Relaxed structures: AlPSe3

Sheets with different numbers of (0001) layers were taken from layered AlPSe3, stacked as in the bulk. Indices refer to the conventional cell of the ordered crystal (R3). Each sheet stands free in vacuum, and its atoms and in-plane lattice relaxed.

AlPSe3 (R3), relaxed in rVV10:
{"group": "R3", "cell": {"a": 6.533, "c": 19.134}, "sites": [["Al", "3a", 0, 0, 0.3336], ["Al", "3a", 0, 0, 0.9998], ["P", "3a", 0, 0, 0.5819], ["P", "3a", 0, 0, 0.7046], ["Se", "9b", 0.0079, 0.6686, 0.4175], ["Se", "9b", 0.0497, 0.334, 0.9225]]}

A sheet of AlPSe3 (R3), 1 layer, unstable to distortion according to a learned potential, relaxed in r2SCAN+D3(BJ):
10
Lattice="6.4274 0 0 -3.2137 5.5663 0 0 0 16.2324" pbc="T T F"
P 3.214 1.855 6.538
Se 0.747 1.855 6.671
Se -1.981 3.991 6.671
Se 1.233 5.286 6.671
Al 0 0 8.115
Al 0 3.711 8.115
P 3.214 1.855 8.828
Se 2.175 0.057 9.701
Se 5.29 1.855 9.701
Se 2.175 3.654 9.701

A sheet of AlPSe3 (R3), 1 layer, unstable to distortion according to a learned potential, relaxed in rVV10:
10
Lattice="6.5337 0 0 -3.2669 5.6584 0 0 0 16.2324" pbc="T T F"
P 3.267 1.886 6.522
Se 0.756 1.886 6.637
Se -2.011 4.061 6.637
Se 1.256 5.37 6.637
Al 0 0 8.108
Al 0 3.772 8.108
P 3.267 1.886 8.857
Se 2.205 0.048 9.735
Se 5.39 1.886 9.735
Se 2.205 3.725 9.735

A sheet of AlPSe3 (R3), 2 layers, relaxed in r2SCAN+D3(BJ):
20
Lattice="6.4216 0 0 -3.2108 5.5612 0 0 0 22.6105" pbc="T T F"
P 3.211 1.854 6.537
Se 0.748 1.857 6.674
Se -1.977 3.985 6.674
Se 1.228 5.281 6.674
Al 0 0 8.115
Al 0 3.707 8.122
P 3.211 1.854 8.833
Se 2.157 0.059 9.701
Se 5.292 1.839 9.701
Se 2.183 3.664 9.701
P 0 0 12.9
Se 1.224 2.13 13.051
Se -1.978 3.436 13.051
Se 0.754 5.556 13.051
Al 3.211 1.854 14.493
Al 0 3.707 14.504
P 0 0 15.194
Se 2.076 0.004 16.076
Se 5.38 1.796 16.076
Se 2.176 3.761 16.076

A sheet of AlPSe3 (R3), 2 layers, relaxed in rVV10:
20
Lattice="6.5338 0 0 -3.2669 5.6584 0 0 0 22.6105" pbc="T T F"
P 3.267 1.886 6.512
Se 0.758 1.889 6.631
Se -2.01 4.057 6.631
Se 1.251 5.37 6.631
Al 0 0 8.099
Al 0 3.772 8.104
P 3.267 1.886 8.855
Se 2.187 0.048 9.728
Se 5.398 1.87 9.728
Se 2.215 3.74 9.728
P 0 0 12.884
Se 1.245 2.171 13.026
Se -2.009 3.495 13.026
Se 0.765 5.651 13.026
Al 3.267 1.886 14.496
Al 0 3.772 14.511
P 0 0 15.229
Se 2.125 0.006 16.119
Se 5.466 1.837 16.119
Se 2.21 3.816 16.119

A sheet of AlPSe3 (R3), 4 layers, relaxed in r2SCAN+D3(BJ):
40
Lattice="6.4177 0 0 -3.2089 5.5579 0 0 0 35.3665" pbc="T T F"
P 3.209 1.853 6.539
Se 0.747 1.856 6.672
Se -1.975 3.983 6.672
Se 1.228 5.277 6.672
Al 0 0 8.118
Al 0 3.705 8.125
P 3.209 1.853 8.834
Se 2.156 0.058 9.702
Se 5.29 1.838 9.702
Se 2.181 3.662 9.702
P 0 0 12.903
Se 1.226 2.125 13.057
Se -1.981 3.434 13.057
Se 0.756 5.557 13.057
Al 3.209 1.853 14.505
Al 0 3.705 14.507
P 0 0 15.203
Se -1.031 1.808 16.079
Se 2.159 3.761 16.079
Se -1.127 5.547 16.079
P 0 3.705 19.275
Se 4.435 0.272 19.429
Se 1.227 1.581 19.429
Se 3.965 3.704 19.429
Al 0 0 20.878
Al 3.209 1.853 20.88
P 0 3.705 21.575
Se -1.051 1.908 22.451
Se 2.082 3.694 22.451
Se -1.031 5.514 22.451
P 3.209 1.853 25.652
Se 0.754 1.848 25.803
Se -1.985 3.981 25.803
Se 1.232 5.287 25.803
Al 0 3.705 27.249
Al 0 0 27.259
P 3.209 1.853 27.948
Se 2.173 0.051 28.829
Se 5.287 1.856 28.829
Se 2.167 3.65 28.829

A sheet of AlPSe3 (R3), 4 layers, relaxed in rVV10:
40
Lattice="6.5327 0 0 -3.2663 5.6575 0 0 0 35.3665" pbc="T T F"
P 3.266 1.886 6.511
Se 0.758 1.889 6.623
Se -2.009 4.056 6.623
Se 1.251 5.369 6.623
Al 0 0 8.097
Al 0 3.772 8.102
P 3.266 1.886 8.854
Se 2.187 0.048 9.725
Se 5.398 1.87 9.725
Se 2.214 3.74 9.725
P 0 0 12.874
Se 1.246 2.166 13.018
Se -2.014 3.495 13.018
Se 0.767 5.654 13.018
Al 3.266 1.886 14.495
Al 0 3.772 14.504
P 0 0 15.227
Se -1.057 1.852 16.112
Se 2.191 3.816 16.112
Se -1.134 5.647 16.112
P 0 3.772 19.253
Se 4.513 0.28 19.398
Se 1.252 1.609 19.398
Se 4.034 3.768 19.398
Al 0 0 20.876
Al 3.266 1.886 20.884
P 0 3.772 21.607
Se -1.077 1.93 22.491
Se 2.133 3.76 22.491
Se -1.057 5.625 22.491
P 3.266 1.886 25.642
Se 0.765 1.879 25.783
Se -2.022 4.056 25.783
Se 1.257 5.38 25.783
Al 0 0 27.271
Al 0 3.772 27.256
P 3.266 1.886 27.987
Se 2.207 0.041 28.876
Se 5.394 1.891 28.876
Se 2.198 3.725 28.876
